Relaxed structures from a DFT study of interstitial Cl in WO3 (P21/c)

They can include metastable forms and reference structures, such as a clean host or a free molecule. Learned potentials proposed many of the starting structures, and made any amorphous part.

A periodic cell (ClO120W40, charge +3), relaxed in r2SCAN:
161
Lattice="5.0934 -10.3897 7.7434 -10.3788 -5.1948 -7.7494 5.4774 -10.3897 -7.7316" pbc="T T T"
W -3.595 -14.368 -13.824
O -3.658 -14.628 -11.662
O -1.068 -16.573 -11.561
O -6.346 -11.367 -11.57
W -3.728 -14.167 -9.964
O 0.03 -18.364 -9.949
W 1.533 -14.196 -9.945
O -5.239 -13.191 -9.95
O 0.034 -13.167 -9.932
O -2.552 -12.808 -9.929
O -2.56 -18.056 -9.83
O -4.812 -15.813 -9.466
O 0.464 -15.775 -9.454
W -1.065 -21.994 -9.377
O -2.279 -20.613 -9.35
W -1.068 -16.782 -9.387
O -2.234 -15.417 -9.397
W -6.365 -11.609 -9.383
W -1.047 -11.585 -9.386
O -4.837 -10.594 -9.447
O -2.238 -10.211 -9.421
O -7.516 -10.239 -9.343
O 1.466 -19.149 -7.779
O -3.804 -13.96 -7.792
O 1.479 -13.934 -7.766
O -3.813 -8.781 -7.789
O -1.096 -22.406 -7.673
O -1.053 -17.197 -7.684
O -6.352 -12.051 -7.684
O 4.194 -12.086 -7.688
O -1.103 -12.004 -7.684
O -6.362 -6.818 -7.702
O 2.642 -20.931 -6.052
W 1.436 -19.568 -6.079
O -2.654 -15.756 -6.094
O 2.638 -15.72 -6.057
W -3.812 -14.371 -6.09
W 1.448 -14.355 -6.066
O -2.682 -10.574 -6.065
O 2.61 -10.541 -6.135
O 5.227 -10.185 -6.074
W -3.846 -9.197 -6.083
W 1.424 -9.158 -6.083
O -7.937 -5.374 -6.101
O -0.061 -20.597 -6.037
O -0.07 -15.378 -6.029
O 5.239 -15.368 -6.016
O -5.38 -10.198 -6.041
O -0.086 -10.185 -6.026
O -5.335 -5 -6.035
W 4.147 -11.778 -5.761
O -2.378 -18.326 -5.676
O 2.952 -23.538 -5.556
O 2.935 -18.334 -5.564
W -1.142 -16.941 -5.551
O -2.333 -13.166 -5.57
O 2.956 -13.118 -5.558
O -7.625 -7.964 -5.612
O -2.371 -7.959 -5.58
O 2.926 -7.949 -5.581
O 0.355 -23.199 -5.51
W -1.135 -22.194 -5.525
O 0.333 -18.003 -5.525
W 4.115 -16.976 -5.524
O -4.918 -12.803 -5.506
O 0.356 -12.778 -5.519
O 5.62 -12.781 -5.522
W -6.41 -11.793 -5.511
W -1.157 -11.767 -5.514
O -4.942 -7.611 -5.528
O 0.307 -7.612 -5.491
W -6.427 -6.58 -5.532
W -1.198 -6.586 -5.492
O 6.823 -14.658 -3.977
O 1.423 -19.804 -3.908
O -3.872 -14.629 -3.916
O 1.43 -14.579 -3.919
O 4.019 -11.217 -3.914
O -3.862 -9.417 -3.916
O 1.443 -9.43 -3.901
O -3.844 -4.204 -3.917
O 4.073 -21.742 -3.812
O -1.268 -16.591 -3.839
O 4.035 -16.544 -3.822
O -1.247 -11.354 -3.812
O -6.538 -11.348 -3.815
O -1.302 -6.175 -3.79
O 5.193 -13.15 -2.419
W 6.656 -14.24 -2.279
W 1.341 -19.42 -2.202
W 6.608 -19.361 -2.201
O -0.164 -18.371 -2.198
O 5.107 -18.36 -2.239
O 7.807 -18.009 -2.153
W -3.919 -14.191 -2.216
W 1.346 -14.176 -2.212
O -5.444 -13.183 -2.184
O -0.147 -13.157 -2.195
O -2.751 -12.816 -2.184
O 2.575 -12.81 -2.172
W -3.951 -8.993 -2.215
W 1.313 -8.984 -2.204
O -0.175 -7.978 -2.221
O 2.529 -7.63 -2.156
O -0.142 -2.807 -2.211
O -2.755 -2.412 -2.167
O -2.763 -18.026 -2.131
O 2.523 -18.006 -2.146
W 4.042 -11.484 -2.123
O -2.768 -7.608 -2.147
W 1.33 -3.767 -1.954
O 5.515 -15.745 -1.767
O 5.556 -20.962 -1.667
W -1.224 -16.792 -1.659
W 3.985 -16.806 -1.672
O -5.048 -15.798 -1.686
O 0.269 -15.763 -1.712
O -2.44 -15.432 -1.686
O 2.831 -15.406 -1.673
O -5.046 -10.575 -1.695
O 0.269 -10.581 -1.683
O -2.441 -10.204 -1.663
O 2.9 -10.208 -1.651
O 0.262 -5.41 -1.704
O 8.14 -20.581 -1.554
W -1.266 -11.576 -1.648
W -1.291 -6.395 -1.647
O -2.421 -4.989 -1.638
O -3.971 -13.957 -0.053
O 1.292 -8.748 -0.053
O 6.508 -19.108 -0.04
O 1.31 -13.942 -0.048
O 6.084 -13.867 0.045
Cl 4.488 -13.762 0.001
O 4.127 -12.223 -0.045
O 1.264 -3.531 -0.036
O 4.023 -17.145 0.051
O -1.304 -12.004 0.052
O -1.284 -6.798 0.064
O 2.47 -10.539 1.632
O 2.427 -5.392 1.611
O 2.468 -15.696 1.682
O 7.721 -15.719 1.664
W 1.246 -14.333 1.669
O -0.233 -10.186 1.707
O 5.033 -10.211 1.698
W 1.27 -9.157 1.653
W 1.296 -4.024 1.717
O 5.077 -15.412 1.886
W 6.59 -14.434 2.153
O 2.752 -13.08 2.183
O 0.16 -12.783 2.188
W -1.354 -11.744 2.214
O 2.761 -7.957 2.189
O 0.163 -7.594 2.21
W 3.926 -11.699 2.315
O 5.403 -12.772 2.388
O 1.266 -9.436 3.842
O 6.638 -14.682 3.936
O 3.788 -11.26 4.008
W 3.791 -11.55 6.053

A periodic cell (ClO120W40, atomic moments summing to 0.9 μB), relaxed in r2SCAN:
161
Lattice="5.0934 -10.3897 7.7434 -10.3788 -5.1948 -7.7494 5.4774 -10.3897 -7.7316" pbc="T T T"
W -3.647 -14.383 -13.825
O -3.678 -14.596 -11.67
O -1.023 -16.568 -11.553
O -6.278 -11.356 -11.572
W -3.726 -14.185 -9.961
O 0.005 -18.388 -9.917
O -2.586 -17.989 -9.925
W 1.556 -14.191 -9.922
O -5.263 -13.203 -9.926
O 0.028 -13.196 -9.889
O -2.58 -12.788 -9.914
O -4.778 -15.792 -9.454
W -1.058 -21.993 -9.41
O -2.222 -20.596 -9.447
W -1.057 -16.785 -9.397
O 0.473 -15.797 -9.41
O -2.205 -15.382 -9.435
W -6.333 -11.598 -9.415
W -1.055 -11.591 -9.388
O -4.806 -10.609 -9.414
O -7.485 -10.194 -9.435
O -2.214 -10.193 -9.412
O 1.505 -19.166 -7.791
O -3.762 -13.968 -7.794
O 1.531 -13.971 -7.772
O -3.775 -8.762 -7.786
O -1.124 -22.399 -7.701
O -1.127 -17.205 -7.691
O -6.423 -12.033 -7.715
O -1.13 -12.017 -7.683
O 4.138 -12.01 -7.673
O -6.41 -6.812 -7.693
O -0.114 -20.551 -6.065
W 1.423 -19.57 -6.082
O 5.208 -15.39 -6.065
W -3.815 -14.37 -6.086
W 1.448 -14.382 -6.063
O -2.675 -10.574 -6.053
O -5.361 -10.207 -6.079
O -0.072 -10.181 -6.073
O 5.207 -10.183 -6.06
W -3.857 -9.194 -6.082
W 1.455 -9.181 -6.085
O -7.965 -5.392 -6.059
O 2.541 -20.995 -6.024
O -2.649 -15.772 -6.05
O 2.61 -15.784 -6.024
O -0.066 -15.38 -6.048
O 2.61 -10.582 -6.037
O -5.371 -4.991 -6.022
O 2.945 -23.566 -5.552
O 0.369 -23.167 -5.574
O -2.295 -18.4 -5.555
O 2.977 -18.393 -5.562
O 0.381 -17.962 -5.562
O -2.318 -13.175 -5.551
O -4.941 -12.813 -5.581
O 0.368 -12.776 -5.566
O 5.653 -12.785 -5.568
W -6.475 -11.813 -5.553
O -4.93 -7.592 -5.569
O 0.373 -7.584 -5.575
W -1.151 -22.174 -5.534
W -1.167 -16.985 -5.53
W 4.12 -16.989 -5.538
O 2.97 -13.181 -5.537
W -1.156 -11.774 -5.543
W 4.126 -11.787 -5.53
O -7.613 -7.988 -5.546
O -2.319 -7.982 -5.544
O 2.977 -7.985 -5.544
W -6.459 -6.597 -5.528
W -1.16 -6.597 -5.524
O 1.394 -19.799 -3.91
O -3.879 -14.627 -3.911
O 1.399 -14.578 -3.908
O 6.681 -14.615 -3.909
O -3.9 -9.404 -3.934
O 1.405 -9.402 -3.948
O -3.875 -4.207 -3.903
O 4.03 -21.777 -3.775
O -1.213 -16.576 -3.821
O 4.098 -16.593 -3.827
O -6.504 -11.397 -3.844
O -1.222 -11.371 -3.834
O 4.097 -11.378 -3.82
O -1.188 -6.169 -3.818
W 1.358 -19.389 -2.201
W 6.639 -19.386 -2.207
O -0.177 -18.402 -2.166
O -2.772 -17.993 -2.194
O 2.511 -17.993 -2.186
O 7.802 -17.996 -2.185
W -3.932 -14.214 -2.207
W 1.362 -14.187 -2.193
W 6.648 -14.197 -2.201
O -5.45 -13.203 -2.184
O 5.119 -13.194 -2.173
O -2.769 -12.805 -2.197
W -3.943 -8.984 -2.226
W 1.371 -8.975 -2.248
O -0.166 -7.982 -2.221
O -2.78 -7.598 -2.2
O 2.517 -7.574 -2.241
W 1.368 -3.812 -2.2
O -2.764 -2.407 -2.18
O 5.108 -18.391 -2.138
O -0.156 -13.175 -2.128
O 2.527 -12.8 -2.143
O -0.164 -2.827 -2.134
O 0.22 -10.545 -1.773
O 2.915 -10.164 -1.761
O 5.566 -20.99 -1.666
O 8.173 -20.598 -1.721
W -1.246 -16.797 -1.661
W 4.036 -16.795 -1.65
O 0.274 -15.801 -1.704
O 5.553 -15.79 -1.667
O -2.406 -15.398 -1.694
O 2.874 -15.401 -1.717
W -1.3 -11.593 -1.682
W 4.077 -11.582 -1.671
O -5.023 -10.595 -1.708
O -2.446 -10.194 -1.72
W -1.238 -6.404 -1.669
O 0.288 -5.412 -1.66
O -2.4 -5.005 -1.694
O -5 -15.794 -1.643
O -3.951 -13.957 -0.053
O 1.291 -8.612 -0.072
O 6.634 -19.157 -0.046
O 1.316 -14.068 -0.021
O 6.616 -13.975 -0.04
O 4.066 -11.962 0.048
O -1.35 -11.941 0.044
O -1.324 -6.835 0.034
O 1.341 -3.577 -0.042
O 3.942 -17.188 0.061
Cl 1.411 -11.33 0.264
W 1.178 -9.2 1.589
O 7.689 -15.807 1.694
O 5.012 -15.377 1.682
W 1.244 -14.396 1.706
W 6.549 -14.406 1.664
O 5.075 -10.22 1.7
O 2.419 -5.382 1.689
W 1.25 -3.996 1.661
O 2.413 -15.772 1.754
O -0.415 -10.074 1.827
O 2.549 -10.454 1.975
O 0.185 -7.598 2.135
O 2.785 -13.143 2.18
O 0.114 -12.797 2.229
O 5.509 -12.801 2.202
W -1.391 -11.771 2.242
O 2.721 -7.972 2.157
W 4.003 -11.799 2.257
O 6.497 -14.626 3.836
O 1.167 -9.374 3.82
O 3.994 -11.431 3.975
W 3.853 -11.603 6.094

A periodic cell (ClO120W40, charge +2, atomic moments summing to 0.9 μB), relaxed in r2SCAN:
161
Lattice="5.0934 -10.3897 7.7434 -10.3788 -5.1948 -7.7494 5.4774 -10.3897 -7.7316" pbc="T T T"
W -3.552 -14.501 -13.805
O -1.024 -16.589 -11.563
O -3.579 -14.652 -11.639
O -6.529 -11.345 -11.645
O -5.238 -13.212 -9.981
O 0.034 -18.421 -9.931
O -2.568 -18.015 -9.9
W -3.733 -14.279 -9.908
W 1.551 -14.214 -9.938
O 0.031 -13.22 -9.907
O -2.556 -12.872 -9.797
O -4.823 -10.622 -9.559
W -1.058 -21.985 -9.386
O -2.21 -20.597 -9.365
W -1.037 -16.83 -9.39
O -4.822 -15.829 -9.447
O 0.48 -15.821 -9.432
O -2.21 -15.443 -9.391
W -6.369 -11.607 -9.423
W -1.052 -11.625 -9.382
O -7.508 -10.208 -9.418
O -2.23 -10.246 -9.445
O 1.494 -19.193 -7.785
O -3.824 -14.027 -7.775
O 1.482 -13.975 -7.767
O -3.8 -8.823 -7.786
O -1.088 -17.227 -7.679
O -6.343 -11.986 -7.712
O -1.059 -11.993 -7.664
O 4.211 -11.994 -7.656
O -6.344 -6.848 -7.682
O -1.035 -22.394 -7.649
W 1.431 -19.553 -6.072
W -3.863 -14.398 -6.056
W 1.414 -14.351 -6.058
O -2.682 -10.625 -6.063
O 2.603 -10.613 -6.061
W -3.815 -9.217 -6.07
W 1.45 -9.223 -6.075
O -7.968 -5.518 -6.145
O 2.589 -20.987 -6.013
O -0.098 -20.572 -6.018
O -2.697 -15.802 -6.033
O 2.592 -15.777 -6.042
O -0.086 -15.376 -6.024
O 5.202 -15.359 -6.018
O -5.364 -10.174 -6.01
O -0.091 -10.179 -6
O -5.377 -4.993 -6.028
O 5.215 -10.136 -5.944
O 3.035 -23.645 -5.647
W -1.49 -21.983 -5.646
O -2.314 -18.414 -5.582
O 2.986 -18.37 -5.596
O 0.376 -17.967 -5.57
O -2.295 -13.209 -5.577
O 2.994 -13.2 -5.556
O -4.898 -12.764 -5.552
O -7.543 -8.035 -5.566
O -2.266 -8.03 -5.576
O 3.018 -8.022 -5.642
W -1.181 -16.99 -5.531
W 4.06 -16.912 -5.524
O 0.392 -12.771 -5.524
O 5.685 -12.764 -5.522
W -6.436 -11.783 -5.53
W -1.167 -11.801 -5.52
W 4.138 -11.799 -5.505
O -4.844 -7.591 -5.525
O 0.42 -7.564 -5.544
W -6.384 -6.647 -5.526
W -1.13 -6.622 -5.524
O 0.459 -23.075 -5.333
Cl 1.223 -22.281 -4.197
O 1.473 -19.697 -3.913
O -3.857 -14.595 -3.902
O 1.425 -14.618 -3.902
O 6.72 -14.615 -3.898
O -3.829 -9.434 -3.927
O 1.454 -9.406 -3.922
O -3.859 -4.226 -3.916
O 4.049 -21.848 -3.829
O -1.237 -16.6 -3.82
O 4.033 -16.56 -3.809
O -6.529 -11.398 -3.817
O -1.247 -11.4 -3.811
O 4.037 -11.386 -3.801
O -1.219 -6.203 -3.819
W 1.36 -19.37 -2.178
W 6.633 -19.392 -2.189
O -0.171 -18.401 -2.176
O 5.116 -18.385 -2.182
O -2.769 -18.005 -2.151
W -3.943 -14.207 -2.19
W 1.347 -14.225 -2.192
W 6.63 -14.195 -2.196
O -5.459 -13.208 -2.173
O -0.167 -13.214 -2.171
O 5.107 -13.208 -2.183
W -3.909 -9.018 -2.222
W 1.348 -9.021 -2.212
O -0.163 -8.014 -2.197
O -2.764 -7.619 -2.169
W 1.341 -3.806 -2.203
O -0.17 -2.802 -2.186
O 2.519 -17.986 -2.092
O 7.806 -18 -2.106
O -2.77 -12.817 -2.123
O 2.51 -12.813 -2.148
O 2.527 -7.631 -2.14
O -2.763 -2.43 -2.146
O 5.558 -21.004 -1.728
O -5.014 -15.807 -1.714
O 0.28 -15.815 -1.7
O 5.584 -15.802 -1.675
O 2.895 -15.396 -1.662
W -1.248 -11.612 -1.661
O -5.001 -10.623 -1.73
O 0.287 -10.618 -1.721
O -2.399 -10.213 -1.677
W -1.244 -6.408 -1.66
O 0.285 -5.411 -1.707
O -2.406 -5.021 -1.674
O 8.15 -20.6 -1.634
W -1.259 -16.806 -1.642
W 4.051 -16.788 -1.63
O -2.412 -15.413 -1.644
W 3.996 -11.624 -1.64
O 2.87 -10.21 -1.65
O 6.549 -19.202 -0.039
O -4.021 -13.992 -0.01
O 1.317 -14.006 -0.03
O 6.513 -13.896 -0.023
O 1.254 -8.756 -0.04
O -1.279 -6.807 0.05
O 1.307 -3.582 -0.033
O 4.023 -17.192 0.08
O -1.267 -11.986 0.06
O 3.968 -12.007 0.075
O 7.526 -15.771 1.627
O 2.405 -15.829 1.695
O 4.956 -15.312 1.734
W 1.273 -14.432 1.675
W 6.343 -14.151 1.704
O 2.346 -10.58 1.697
O -0.285 -10.16 1.732
O 4.983 -10.159 1.744
W 1.169 -9.054 1.681
O 2.41 -5.407 1.688
W 1.267 -3.995 1.673
O 2.801 -8.007 2.137
O 2.797 -13.212 2.198
O 0.226 -12.774 2.185
O 5.436 -12.66 2.213
W -1.292 -11.812 2.181
W 3.74 -11.671 2.22
O 0.185 -7.532 2.188
O 6.503 -14.575 3.819
O 1.25 -9.376 3.827
O 3.783 -11.337 3.938
W 3.828 -11.599 6.107

A periodic cell (ClO48W16, charge -1), relaxed in r2SCAN:
65
Lattice="0 -10.3897 0 10.5708 0 0.0118 5.0934 -5.1948 7.7434" pbc="T T T"
O 4.112 -6.816 0.057
O 9.087 -6.795 0.077
O 3.884 -1.582 0.067
O 9.389 -1.579 0.056
Cl 1.274 -7.024 0.208
W 1.236 -9.003 1.539
O 7.749 -10.527 1.663
O 5.05 -10.163 1.683
W 6.561 -9.164 1.672
O 5.082 -4.989 1.712
O 10.363 -5.006 1.739
W 1.276 -3.961 1.699
W 6.521 -3.851 1.66
O 10.31 -10.114 1.779
O 2.542 -5.252 1.765
O 7.735 -5.276 1.753
O 2.465 -10.468 1.892
O 8.084 -2.704 2.133
O 5.447 -2.34 2.117
W 3.843 -11.672 2.236
W 9.286 -11.705 2.213
O 2.817 -7.962 2.181
W 3.99 -6.554 2.222
O 10.78 -2.366 2.244
O 7.986 -7.934 2.272
O 5.485 -7.581 2.255
W 9.138 -6.527 2.262
O 2.759 -2.729 2.256
O 10.594 -7.652 2.368
O 11.802 -9.361 3.817
O 6.479 -4.148 3.799
O 9.165 -11.357 3.936
O 6.508 -9.487 3.856
O 3.832 -6.182 3.925
O 11.79 -4.281 3.869
O 3.948 -11.375 3.968
O 9.16 -6.106 3.961
O 7.651 -12.86 5.536
O 12.881 -12.815 5.526
W 11.721 -8.989 5.514
O 10.167 -8.019 5.546
W 6.446 -3.822 5.519
O 4.904 -13.247 5.637
O 10.218 -13.237 5.573
W 6.458 -9.048 5.555
O 4.895 -8.069 5.557
O 7.593 -7.641 5.557
O 12.87 -7.585 5.596
W 11.764 -3.856 5.57
O 5.37 -5.495 5.826
O 8 -5.039 5.923
O 10.647 -10.597 6.013
O 13.212 -10.213 6.029
W 9.168 -11.644 6.08
W 14.362 -11.609 6.109
O 5.292 -10.586 6.091
O 7.937 -10.279 6.083
W 9.128 -6.417 6.092
W 14.441 -6.45 6.065
O 10.665 -5.433 6.126
O 13.269 -5.022 6.096
O 6.44 -14.736 7.599
O 11.709 -13.919 7.711
O 6.417 -8.771 7.722
O 11.669 -8.751 7.672

A periodic cell (ClO48W16, charge -1), relaxed in r2SCAN:
65
Lattice="0 -10.3897 0 10.5708 0 0.0118 5.0934 -5.1948 7.7434" pbc="T T T"
O 3.836 -6.538 0.033
O 9.421 -6.765 0.07
O 4.179 -1.59 0.079
O 9.147 -1.551 0.051
Cl 4.317 -9.118 0.218
W 6.245 -9.007 1.573
O 10.324 -10.179 1.692
W 1.285 -9.216 1.698
O 7.717 -5.412 1.671
O 5.024 -4.969 1.672
W 6.57 -4.016 1.668
W 11.635 -3.815 1.683
O 2.453 -10.604 1.768
O 7.642 -10.528 1.782
O 2.33 -5.342 1.798
O 10.256 -4.988 1.825
O 2.757 -2.83 1.989
O 8.012 -7.984 2.054
O 5.453 -7.446 2.101
O 10.692 -2.32 2.087
W 8.998 -11.617 2.176
O 5.175 -10.391 2.2
O 10.753 -7.627 2.229
W 9.203 -6.661 2.212
W 3.741 -6.408 2.203
O 8.052 -2.791 2.216
W 3.955 -11.864 2.257
O 2.759 -7.933 2.269
O 5.444 -2.523 2.295
O 6.562 -9.119 3.783
O 11.813 -4.036 3.819
O 9.158 -11.322 3.911
O 11.831 -9.469 3.864
O 9.096 -6.314 3.94
O 3.921 -6.097 3.921
O 6.543 -4.288 3.851
O 3.712 -11.595 3.974
W 6.423 -8.92 5.511
O 12.866 -7.562 5.524
O 4.957 -13.269 5.633
O 10.228 -13.119 5.59
O 7.622 -12.801 5.562
W 11.927 -9.1 5.581
O 10.221 -8.071 5.607
O 4.845 -7.985 5.55
W 6.629 -3.93 5.565
W 11.738 -3.738 5.556
O 12.883 -12.728 5.687
O 5.384 -10.608 5.85
O 7.578 -7.548 5.756
O 7.935 -10.13 5.917
O 10.708 -5.421 5.899
O 13.289 -4.965 5.929
W 9.105 -11.505 6.047
O 7.996 -5.075 5.979
W 3.99 -11.753 6.054
O 10.656 -10.575 6.073
O 13.318 -10.197 6.063
W 9.295 -6.559 6.071
W 14.412 -6.36 6.076
O 5.386 -5.421 6.113
O 11.998 -14.062 7.658
O 6.464 -14.006 7.728
O 6.24 -8.871 7.658
O 11.734 -8.751 7.708

A periodic cell (ClO120W40, charge -1), relaxed in r2SCAN:
161
Lattice="5.0934 -10.3897 7.7434 -10.3788 -5.1948 -7.7494 5.4774 -10.3897 -7.7316" pbc="T T T"
W -3.739 -14.273 -13.824
O -3.713 -14.581 -11.686
O -0.987 -16.55 -11.576
O -6.346 -11.361 -11.591
O -2.54 -17.968 -10.026
W -3.739 -14.176 -9.979
O -2.586 -12.778 -9.974
O 0.009 -18.407 -9.896
W 1.546 -14.184 -9.933
O -5.28 -13.195 -9.939
O 0.007 -13.211 -9.909
O -2.167 -20.597 -9.545
O -4.784 -15.773 -9.467
O -2.202 -15.37 -9.473
O -4.836 -10.608 -9.464
O -7.517 -10.193 -9.453
W -1.047 -22.009 -9.43
W -1.057 -16.777 -9.431
O 0.487 -15.807 -9.434
W -6.359 -11.599 -9.437
W -1.066 -11.601 -9.404
O 0.469 -10.618 -9.393
O -2.224 -10.21 -9.445
O 1.5 -19.205 -7.779
O 1.497 -13.968 -7.785
O -3.755 -13.949 -7.812
O -3.799 -8.813 -7.813
O -1.184 -22.387 -7.716
O -1.15 -17.19 -7.721
O -6.423 -12.019 -7.729
O -1.174 -12.04 -7.707
O 4.163 -12.036 -7.685
O -6.417 -6.776 -7.711
O -0.064 -20.605 -6.057
W 1.438 -19.6 -6.069
O -2.681 -15.773 -6.08
O -0.081 -15.4 -6.059
W -3.81 -14.356 -6.101
W 1.384 -14.345 -6.068
O 2.618 -10.609 -6.061
O -0.07 -10.252 -6.126
O -5.391 -10.183 -6.062
O 5.221 -10.208 -6.096
W 1.448 -9.222 -6.088
W -3.889 -9.128 -6.085
O -5.31 -4.988 -6.061
O 2.631 -20.967 -6.028
O 2.595 -15.761 -6.015
O 5.2 -15.37 -6.039
O -2.711 -10.592 -6.014
O -7.943 -5.334 -6.018
O 0.308 -23.175 -5.638
W -1.336 -22.078 -5.575
O -2.384 -18.372 -5.609
O 2.965 -18.373 -5.561
O 0.342 -17.999 -5.592
W -1.204 -17.024 -5.562
O 2.975 -13.193 -5.556
O -4.887 -12.752 -5.6
O 0.342 -12.785 -5.59
O 5.666 -12.783 -5.564
W -6.427 -11.782 -5.559
O -7.611 -7.983 -5.567
O -2.358 -8.027 -5.609
O 2.93 -8.004 -5.55
O -4.958 -7.581 -5.636
W -6.531 -6.528 -5.565
O 2.969 -23.548 -5.54
W 4.059 -16.937 -5.534
O -2.311 -13.193 -5.532
W 4.133 -11.807 -5.54
W -1.214 -11.736 -5.541
O 0.299 -7.756 -5.498
W -1.151 -6.642 -5.458
O 1.406 -19.789 -3.922
O -3.875 -14.607 -3.924
O 1.403 -14.565 -3.919
O 6.694 -14.603 -3.944
O 1.363 -9.463 -3.926
O -3.899 -9.389 -3.915
O -3.872 -4.2 -3.912
O 4.123 -21.753 -3.82
O -1.237 -16.597 -3.849
O 4.073 -16.596 -3.816
O -6.464 -11.404 -3.844
O -1.185 -11.353 -3.827
O 4.089 -11.372 -3.834
O -1.348 -6.323 -3.741
W 1.357 -19.384 -2.207
W 6.649 -19.412 -2.195
O -0.177 -18.39 -2.18
O 5.105 -18.421 -2.151
O 2.529 -18.018 -2.155
O 7.789 -18.006 -2.194
W -3.909 -14.196 -2.217
W 1.377 -14.204 -2.199
W 6.687 -14.176 -2.236
O -5.462 -13.225 -2.183
O -0.142 -13.194 -2.153
O 5.195 -13.141 -2.166
O -2.768 -12.786 -2.213
W -3.949 -9.01 -2.196
W 1.335 -8.998 -2.231
O -0.197 -8.025 -2.155
O 2.478 -7.587 -2.224
W 1.361 -3.792 -2.224
O -0.193 -2.805 -2.191
O -2.781 -2.398 -2.185
O -2.788 -17.96 -2.145
O 2.568 -12.824 -2.134
O -2.806 -7.614 -2.098
O 5.617 -15.827 -1.772
O 2.858 -15.472 -1.768
O 2.889 -10.155 -1.783
O 0.264 -5.412 -1.752
O 8.162 -20.597 -1.675
W -1.251 -16.79 -1.683
O -4.998 -15.798 -1.663
O 0.276 -15.791 -1.715
O -2.394 -15.372 -1.721
W -1.24 -11.597 -1.661
W 4.046 -11.538 -1.687
O -4.986 -10.639 -1.688
O 0.293 -10.609 -1.659
O -2.393 -10.206 -1.705
W -1.267 -6.399 -1.651
O -2.408 -4.996 -1.671
W 4.088 -16.81 -1.64
O 6.957 -13.974 -0.107
O -3.95 -13.942 -0.069
O 1.339 -8.758 -0.059
O 1.302 -3.59 -0.055
O 6.607 -19.153 -0.041
O 1.373 -14.015 -0.034
O -1.325 -12.018 0.044
O 3.946 -11.748 0.048
O 4.031 -17.193 0.081
O -1.298 -6.797 0.065
Cl 4.366 -14.308 0.224
W 6.338 -14.262 1.537
O -0.26 -10.176 1.649
O 7.673 -15.748 1.71
W 1.287 -14.392 1.687
O 5.02 -10.114 1.723
W 1.198 -9.095 1.657
O 2.409 -5.402 1.678
W 1.257 -4.004 1.653
O 2.469 -15.774 1.787
O 2.404 -10.524 1.754
O 5.207 -15.632 2.145
O 2.776 -13.095 2.243
O 0.198 -12.777 2.151
O 5.475 -12.686 2.153
W -1.336 -11.791 2.203
W 3.858 -11.653 2.233
O 2.785 -7.982 2.177
O 0.174 -7.559 2.153
O 6.56 -14.487 3.814
O 1.185 -9.414 3.825
O 3.903 -11.304 3.951
W 3.864 -11.604 6.089

A periodic cell (ClO48W16, charge -1), relaxed in r2SCAN:
65
Lattice="0 -10.3897 0 10.5708 0 0.0118 5.0934 -5.1948 7.7434" pbc="T T T"
O 6.519 -8.782 0.015
O 9.208 -6.874 0.046
O 3.875 -1.647 0.044
O 4.047 -6.527 0.067
O 9.303 -1.61 0.075
Cl 3.561 -9.049 0.231
W 1.59 -9.069 1.551
O 7.752 -10.555 1.671
W 6.531 -9.204 1.726
O 2.409 -5.35 1.679
O 7.715 -5.41 1.696
O 10.297 -5.047 1.68
W 1.216 -3.986 1.672
W 6.736 -3.889 1.671
O 5.115 -10.342 1.829
O 10.431 -10.206 1.784
O 5.081 -4.964 1.784
O 2.316 -10.733 1.867
O 10.707 -7.677 2.13
O 8.085 -2.753 2.129
W 3.905 -11.853 2.248
W 9.365 -11.585 2.195
O 7.998 -7.995 2.234
W 9.249 -6.651 2.201
O 5.414 -2.465 2.166
O 2.655 -7.775 2.348
O 5.356 -7.633 2.255
W 4.028 -6.384 2.254
O 2.75 -2.872 2.25
O 10.722 -2.437 2.256
O 11.829 -9.362 3.809
O 6.514 -4.143 3.807
O 9.128 -11.324 3.923
O 6.461 -9.467 3.857
O 9.226 -6.239 3.912
O 11.726 -4.275 3.883
O 3.885 -11.419 3.955
O 3.88 -6.037 3.972
O 4.853 -13.219 5.511
W 11.778 -9.015 5.514
O 4.848 -8.013 5.547
O 7.558 -7.653 5.529
W 6.446 -3.819 5.53
O 10.146 -13.189 5.586
O 12.821 -12.812 5.581
W 6.373 -9.008 5.552
O 10.185 -8.029 5.593
O 12.867 -7.564 5.557
W 11.661 -3.809 5.577
O 7.555 -12.785 5.651
O 7.837 -5.152 5.838
O 10.65 -10.581 5.968
O 7.911 -10.181 6.048
O 13.232 -10.227 6.019
O 5.308 -5.396 6.023
W 14.407 -11.667 6.081
W 9.111 -11.53 6.077
O 5.323 -10.617 6.11
W 9.105 -6.486 6.064
W 14.371 -6.377 6.106
O 10.56 -5.402 6.099
O 13.176 -5.012 6.147
O 6.065 -13.983 7.649
O 11.726 -8.782 7.683
O 6.348 -8.739 7.71
